Relaxed structures: AlN

One point defect at a time was put into AlN: Al vacancy; O interstitial. The perfect cell has 36 atoms. Its lattice was held, and the atoms relaxed.

A neutral O interstitial in AlN (P63mc), 36-atom cell, relaxed in r2SCAN (VASP):
37
Lattice="4.9753 -4.6574 2.689 4.9753 4.6574 2.689 -4.9753 0 5.3779" pbc="T T T"
N -0.587 -0.016 1.777
Al 2.427 0.002 1.813
N 1.898 -3.123 3.576
Al 4.969 -3.123 3.559
Al 0.001 -0.055 3.581
N -3.105 0.02 3.579
N 1.898 -0.03 3.576
Al 4.969 -0.03 3.559
N 1.894 3.081 3.586
Al 4.956 3.081 3.58
N -0.782 -1.576 4.353
N 4.431 -1.576 4.438
Al 2.532 -1.576 4.452
Al 7.454 -1.576 4.478
N -0.519 1.487 4.498
Al 2.475 1.518 4.473
N 4.388 1.521 4.466
Al 7.403 1.503 4.502
O 1.171 -1.576 5.66
Al -0.467 -1.576 6.206
N -3.061 -1.576 6.258
Al 4.944 -1.576 6.263
N -3.089 1.525 6.274
Al -0.002 1.493 6.28
N 1.87 1.485 6.268
Al 4.976 1.56 6.27
N 2.424 -1.576 6.427
Al 2.363 3.081 7.095
Al 2.588 -3.216 7.239
N -0.666 -3.14 7.178
N -0.666 -0.012 7.178
N 4.456 0.018 7.187
Al 7.451 -0.013 7.162
Al 2.588 0.064 7.239
N -0.579 3.081 7.154
N 1.886 -0.02 8.963
Al 4.974 0.012 8.969
